Trigonal ZrNbFe3Co from first principles

ZrNbFe3Co was derived from ZrNbCo4 (F-43m) by replacing 75% of the Co by Fe in an ordered pattern.

How was it computed?
We optimised the atoms and lattice with plane-wave PBEsol in VASP, keeping the symmetry. We then ran r2SCAN (GPAW) on the result. For comparison we relaxed it with the machine-learned potential PET-OMat-S.

Computing times, on virtual CPUs of a shared Intel Xeon server
Method | k-points | One run
PBEsol (VASP) | 9×9×9 | not given
r2SCAN (GPAW) | 9×9×9 | 5 min on 8 CPUs
mBEEF (VASP) | 9×9×9 | not given
PET-OMat-S | n/a | under 1 s on 1 CPU
PBEsol+DMFT (w2dynamics) | 10×10×10 | not given
One run is the wall time to compute the 6-atom cell from scratch, at fixed geometry with those k-points, plus any analysis of its bands, orbitals and charges, which differs between methods. DMFT's k-points and times are for primitive cells, which can have fewer atoms, and one run covers its bands and all the iterations of its loop.

Bulk ZrNbFe3Co was computed with parallel spins. At its relaxed geometry under PBEsol, the lower of two antiparallel starts ends about 25 meV per magnetic atom lower, so the moment, gap and stability given are not the ground state's.

What does the calculation predict?
Formation energy (eV/atom): PBEsol gives −0.235, PET-OMat-S gives −0.205
Spin moment per atom (μB): PBEsol gives 0.39, r2SCAN gives 0.97
Volume per atom (Å³): PBEsol gives 12.85, PET-OMat-S gives 13.66
Bulk modulus (GPa): PET-OMat-S gives 141

It has no band gap in PBEsol, and the states at the Fermi level are mainly Fe d and Co d. In Quantum ESPRESSO, PBEsol converged to another spin state. Dynamical mean-field theory (PBEsol+DMFT in w2dynamics; U = 7.3 eV and J = 0.88 eV on Co d; U = 6.6 eV and J = 0.82 eV on Fe d; U = 3 eV and J = 0.48 eV on Nb d) describes the paramagnet at 600 K. Such results depend on U and J. The paramagnet is a Fermi liquid. It has a mass enhancement of 1.8 and no large unscreened d moment.

What is known of its stability?
At 0 K, PET-OMat-S finds no imaginary vibration in a supercell of 48 atoms.

Where are the atoms?
The crystal is trigonal (R3m). Its primitive cell in fractional coordinates:
a, b, c = 4.733, 4.733, 4.824 Å; α, β, γ = 60.62°, 60.62°, 60°
Fe 0.3744 0.8742 0.3771
Fe 0.3744 0.3744 0.3771
Fe 0.8742 0.3744 0.3771
Co 0.3737 0.3737 0.879
Zr 0.9999 0.9999 0.0003
Nb 0.7535 0.7535 0.7395